Crystal record: Sc2Se2O6ClF (Pm)

This crystal was modelled from ScSeO3F (P-1) by replacing 50% of the F by Cl in an ordered pattern.

Method
We optimised the atoms and lattice with plane-wave r2SCAN in our DFT code, keeping the symmetry. We then ran the hybrid HSE06 (our DFT code) on the result. For comparison we relaxed it with PBEsol (our DFT code) and the machine-learned potential SevenNet-l3i5.

Computing times, on virtual CPUs of a shared Intel Xeon server
Method | k-points | One run
r2SCAN (our DFT code) | 7×4×4 | 3.3 min on 1 CPU
PBEsol (our DFT code) | 7×4×4 | 2.8 min on 1 CPU
mBJ (VASP) | 7×4×4 | not given
MVS (VASP) | 7×4×4 | not given
HSE06 (our DFT code) | 4×3×2 | 3 min on 1 CPU
DD-r2SCANH (our DFT code) | 4×3×2 | 4.5 min on 1 CPU
HSE06+BSE (VASP) | 5×4×3 | not given
SevenNet-l3i5 | n/a | 1.4 s on 1 CPU
One run is the wall time to compute the 12-atom cell from scratch, at fixed geometry with those k-points, plus any analysis of its bands, orbitals and charges, which differs between methods. One run of DD-r2SCANH (our DFT code) leaves out the run for its permittivity. The time of a method with +BSE in its name includes its semilocal bands and screening, but not the run whose gap it borrows.

The cell's proportions changed by 25% as it relaxed.

Properties
Property | r2SCAN | HSE06 | PBEsol | SevenNet-l3i5
Band gap (eV) | 4.51 | 5.61 | 3.97 | n/a
Formation energy (eV/atom) | −2.221 | n/a | −2.107 | −2.058
Volume per atom (Å³) | 16.73 | n/a | 16.57 | 17.37
Mean static permittivity | 8.5 | n/a | 9.1 | n/a
Bulk modulus (GPa) | n/a | n/a | 43 | 38
Harmonic-mean electron mass (m_e) | 1.975 | n/a | 2.041 | n/a

In r2SCAN the gap is indirect; the valence edge is mainly O p. The hybrid DD-r2SCANH in our DFT code disagrees on the band gap, giving 7.14 eV. Excitons were added by the Bethe-Salpeter equation (HSE06+BSE, in VASP), on PBEsol bands moved rigidly to the gap of HSE06. In tests, such excitons' binding energies lay up to 35% above those of published calculations. The ions are held still. In a polar crystal their screening weakens the real binding, at times severalfold if it is well under 1 eV. The equation's k-mesh and limited bands can put its refractive index 5% off, or 10% near the absorption edge. HSE06's gap is often 1 to 3 eV too narrow in a wide-gap crystal, and about 1 eV in a thin film, which puts the excitons too low by as much, and an index up to 15% too high. In HSE06+BSE, the lowest direct exciton's binding energy is 1.41 eV, the lowest bright exciton's energy is 4.27 eV and the mean refractive index at 589 nm is 1.99. The binding energy counts from the smallest direct gap, and that exciton is bright.

Stability
At 0 K, r2SCAN finds no imaginary vibration at the zone centre.

Structure
The crystal is monoclinic, Pm (No. 6), with a = 4.927 Å, b = 6.613 Å, c = 6.216 Å, β = 97.5°. Its sites are O 2c (0.956, 0.319, 0.821), 2c (0.044, 0.182, 0.179), 1b (0.080, 1/2, 0.464), 1a (0.920, 0, 0.533); Cl 1a (0.470, 0, 0.877); F 1b (0.474, 1/2, 0.130); Sc 1b (0.088, 1/2, 0.122), 1a (0.966, 0, 0.876); Se 1a (0.160, 0, 0.367), 1b (0.841, 1/2, 0.631). Se has 3 O at 1.67 to 1.72 Å.